Relaxed structures: MgLa2VO6

Films of MgLa2VO6 with (11-20) faces were cut to different thicknesses. Each has the bulk's composition, and bare surfaces. The in-plane lattice was held at the bulk's, and all atoms relaxed.

MgLa2VO6 (R-3), spin-polarized, relaxed in HSE06:
{"group": "R-3", "cell": {"a": 5.559, "c": 13.242}, "sites": [["La", "6c", 0, 0, 0.2504], ["Mg", "3a", 0, 0, 0], ["O", "18f", 0.0114, 0.4378, 0.2473], ["V", "3b", 0, 0, 0.5]]}

The (11-20) surface of MgLa2VO6 (R-3), 5.5 Å film, spin-polarized, relaxed in HSE06:
20
Lattice="5.4573 -0.0059 0 -0.1968 7.7875 0 0 0 18.2604" pbc="T T F"
O 3.933 0.01 6.577
O 0.69 3.896 6.943
La 5.225 1.968 7.688
La 5.095 5.772 7.657
V 2.605 7.778 7.842
O 2.626 1.926 8.069
Mg 2.311 3.889 8.086
O 2.589 5.845 8.096
O 0.764 7.752 8.172
O 4.23 3.853 8.902
O 3.857 0.032 9.359
O 1.67 3.926 10.088
Mg 0.32 0.001 10.174
O 0.004 1.965 10.191
O 5.302 5.827 10.164
V 5.286 3.894 10.418
La 2.863 1.917 10.572
La 2.796 5.901 10.604
O 1.744 7.783 11.318
O 4.155 3.875 11.684

The (11-20) surface of MgLa2VO6 (R-3), 5.5 Å film, spin-polarized, relaxed in PBEsol:
20
Lattice="5.4407 0.0002 0 -0.1874 7.7579 0 0 0 18.2604" pbc="T T F"
O 3.916 0.004 6.559
O 0.662 3.88 6.953
La 5.176 1.962 7.693
La 5.07 5.767 7.668
V 2.597 7.749 7.838
O 2.631 1.919 8.08
Mg 2.284 3.874 8.09
O 2.561 5.827 8.108
O 0.755 7.739 8.16
O 4.201 3.856 8.923
O 3.866 0.023 9.338
O 1.685 3.898 10.1
Mg 0.343 0.005 10.171
O -0.005 1.96 10.181
O -0.121 5.81 10.152
V 5.283 3.889 10.422
La 2.891 1.918 10.567
La 2.81 5.87 10.592
O 1.777 7.757 11.307
O 4.152 3.875 11.701

The (11-20) surface of MgLa2VO6 (R-3), 5.5 Å film, spin-polarized, relaxed in r2SCAN:
20
Lattice="5.4675 -0.0078 0 -0.1999 7.8039 0 0 0 18.2604" pbc="T T F"
O 3.949 0.008 6.564
O 0.697 3.904 6.936
La 5.111 5.783 7.65
La 5.242 1.968 7.682
V 2.608 7.794 7.838
O 2.622 1.932 8.059
Mg 2.319 3.897 8.079
O 2.585 5.854 8.09
O 0.764 7.768 8.192
O 4.233 3.858 8.9
O 3.868 0.032 9.36
O 1.67 3.934 10.069
Mg 0.315 0.001 10.181
O 0.011 1.966 10.202
O 5.317 5.84 10.171
V 5.294 3.9 10.423
La 2.859 1.922 10.578
La 2.791 5.911 10.611
O 1.737 7.798 11.325
O 4.152 3.882 11.696

The (11-20) surface of MgLa2VO6 (R-3), 8.3 Å film, spin-polarized, relaxed in HSE06:
30
Lattice="5.4573 -0.0059 0 -0.1968 7.7875 0 0 0 21.0273" pbc="T T F"
O 4.178 0.048 6.746
O 0.651 3.909 6.781
La -0.043 1.975 7.749
O 2.499 1.897 7.833
Mg 2.412 3.882 7.764
La 5.194 5.714 7.771
V 2.864 0.002 7.864
O 2.756 5.83 7.95
O 0.879 7.661 8.538
O 4.228 3.702 8.913
O 3.742 0.131 9.469
O 1.418 3.963 9.49
O 5.124 5.81 10.442
Mg 0 0 10.514
La 2.645 2.005 10.496
V -0.098 3.894 10.514
La 2.615 5.777 10.531
O 0.136 1.971 10.585
O 3.842 3.819 11.537
O 1.518 7.651 11.558
O 1.032 4.079 12.114
O 4.382 0.12 12.49
O 2.505 1.952 13.077
O 2.761 5.885 13.194
V 2.397 7.779 13.163
La 0.066 2.068 13.256
Mg 2.849 3.899 13.263
La 5.303 5.806 13.278
O 4.609 3.872 14.247
O 1.082 7.733 14.282

The (11-20) surface of MgLa2VO6 (R-3), 8.3 Å film, spin-polarized, relaxed in PBEsol:
30
Lattice="5.4407 0.0002 0 -0.1874 7.7579 0 0 0 21.0273" pbc="T T F"
O 4.275 0.006 6.796
O 0.667 3.9 6.79
O 2.598 1.879 7.738
Mg 2.454 3.872 7.735
La -0.015 1.99 7.791
La 5.246 5.722 7.81
V 2.904 0.031 7.881
O 2.729 5.837 7.948
O 0.925 7.704 8.601
O 4.221 3.736 8.913
O 3.742 0.125 9.477
O 1.479 3.868 9.46
O 5.184 5.794 10.41
Mg 0 0 10.514
La 2.657 2.031 10.535
V -0.094 3.879 10.514
La 2.596 5.727 10.492
O 0.069 1.964 10.617
O 3.775 3.89 11.568
O 1.512 7.633 11.551
O 1.033 4.022 12.114
O 4.328 0.054 12.426
O 2.524 1.921 13.08
V 2.35 7.727 13.146
La 0.007 2.036 13.218
La 5.268 5.768 13.236
Mg 2.8 3.886 13.293
O 2.655 5.879 13.289
O 4.587 3.858 14.237
O 0.978 7.752 14.231

The (11-20) surface of MgLa2VO6 (R-3), 8.3 Å film, spin-polarized, relaxed in r2SCAN:
30
Lattice="5.4675 -0.0078 0 -0.1999 7.8039 0 0 0 21.0273" pbc="T T F"
O 4.215 0.019 6.739
O 0.655 3.922 6.78
La -0.05 1.984 7.748
O 2.534 1.902 7.786
Mg 2.424 3.888 7.753
La 5.218 5.737 7.776
V 2.873 0.008 7.851
O 2.735 5.84 7.952
O 0.887 7.707 8.575
O 4.224 3.717 8.911
O 3.759 0.124 9.462
O 1.427 3.936 9.479
O 5.161 5.823 10.429
Mg 0 0 10.514
La 2.658 2.004 10.507
V -0.1 3.902 10.514
La 2.609 5.792 10.52
O 0.106 1.973 10.598
O 3.841 3.861 11.549
O 1.508 7.672 11.566
O 1.044 4.079 12.116
O 4.38 0.089 12.452
O 2.533 1.956 13.075
O 2.734 5.894 13.241
V 2.394 7.788 13.177
La 0.05 2.059 13.251
Mg 2.843 3.908 13.274
La 5.318 5.812 13.28
O 4.613 3.874 14.247
O 1.053 7.777 14.288

The (11-20) surface of MgLa2VO6 (R-3), 11.1 Å film, spin-polarized, relaxed in HSE06:
40
Lattice="5.4573 -0.0059 0 -0.1968 7.7875 0 0 0 23.7941" pbc="T T F"
O 4.127 0.026 6.715
O 0.613 3.888 6.823
O 2.448 1.879 7.841
La 5.371 1.939 7.764
Mg 2.366 3.862 7.816
La 5.152 5.691 7.792
V 2.63 7.78 7.841
O 2.725 5.81 7.982
O 0.843 7.638 8.537
O 4.186 3.65 8.962
O 3.735 0.142 9.417
O 1.401 3.953 9.56
O 5.085 5.778 10.395
La 2.631 1.968 10.523
V 5.311 3.863 10.55
La 2.602 5.807 10.532
Mg -0.181 7.761 10.462
O 0.136 1.958 10.593
O 3.793 3.819 11.617
O 1.489 7.604 11.604
O 4.294 0.066 12.178
O 0.945 4.074 12.19
V 2.776 0.022 13.245
O 2.494 1.933 13.201
La -0.001 1.923 13.271
Mg 2.615 3.918 13.332
La 5.289 5.865 13.263
O 2.806 5.894 13.399
O 1.033 7.726 14.234
O 4.352 3.743 14.378
O 3.901 0.235 14.833
O 1.59 4.04 15.257
O 5.166 5.863 15.812
Mg 0.264 0.029 15.978
La 2.717 1.945 16.03
O 0.182 2.011 15.954
V 5.26 3.892 15.953
La 2.739 5.982 16.002
O 2.017 0.002 16.972
O 3.961 3.859 17.08

The (11-20) surface of MgLa2VO6 (R-3), 11.1 Å film, spin-polarized, relaxed in PBEsol:
40
Lattice="5.4407 0.0002 0 -0.1874 7.7579 0 0 0 23.7941" pbc="T T F"
O 0.675 3.883 6.823
O 4.073 7.746 6.768
O 2.574 1.859 7.736
La -0.016 1.968 7.799
Mg 2.447 3.857 7.792
La 5.243 5.697 7.825
V 2.911 0.024 7.865
O 2.738 5.826 7.977
O 0.933 7.681 8.601
O 4.212 3.678 8.939
O 3.779 0.154 9.427
O 1.479 3.862 9.526
O 5.173 5.759 10.35
La 2.61 5.77 10.514
Mg -0.13 7.733 10.481
O 0.096 1.962 10.639
La 2.663 1.998 10.555
V 5.317 3.863 10.558
O 3.724 3.891 11.62
O 1.524 7.595 11.613
O 0.916 4.042 12.181
O 4.156 7.747 12.174
V 2.75 0.017 13.236
La -0.036 1.881 13.239
O 2.531 1.917 13.155
Mg 2.569 3.904 13.313
La 5.27 5.867 13.28
O 2.707 5.878 13.445
O 1.147 0.017 14.268
O 4.288 3.726 14.367
O 3.855 0.202 14.856
O 1.506 3.956 15.193
O 5.142 5.811 15.817
V 5.156 3.856 15.929
Mg 0.179 0.022 16.002
La 2.642 1.911 15.995
La 2.637 5.94 15.969
O 0.053 2.021 16.058
O 3.807 3.891 17.026
O 1.764 7.754 16.971

The (11-20) surface of MgLa2VO6 (R-3), 11.1 Å film, spin-polarized, relaxed in r2SCAN:
40
Lattice="5.4675 -0.0078 0 -0.1999 7.8039 0 0 0 23.7941" pbc="T T F"
O 4.17 -0.004 6.706
O 0.624 3.894 6.814
O 2.486 1.877 7.797
La 5.383 1.942 7.759
Mg 2.386 3.862 7.801
La 5.18 5.704 7.79
V 2.646 7.793 7.827
O 2.717 5.815 7.973
O 0.86 7.672 8.57
O 4.186 3.663 8.952
O 3.759 0.13 9.409
O 1.411 3.925 9.539
O 5.119 5.784 10.396
La 2.645 1.965 10.521
V 5.321 3.865 10.55
La 2.596 5.812 10.525
Mg -0.179 7.773 10.462
O 0.116 1.96 10.597
O 3.787 3.845 11.624
O 1.486 7.626 11.606
O 4.315 0.045 12.17
O 0.948 4.076 12.188
V 2.78 0.025 13.244
O 2.518 1.938 13.197
La -0.012 1.933 13.273
Mg 2.612 3.928 13.333
La 5.305 5.882 13.269
O 2.782 5.91 13.398
O 1.023 7.777 14.255
O 4.342 3.76 14.385
O 3.915 0.227 14.843
O 1.574 4.03 15.225
O 5.185 5.879 15.821
Mg 0.248 0.036 15.993
La 2.718 1.948 16.035
O 0.148 2.021 15.997
V 5.256 3.901 15.967
La 2.721 5.991 16.005
O 2.01 0.005 16.98
O 3.931 3.894 17.088
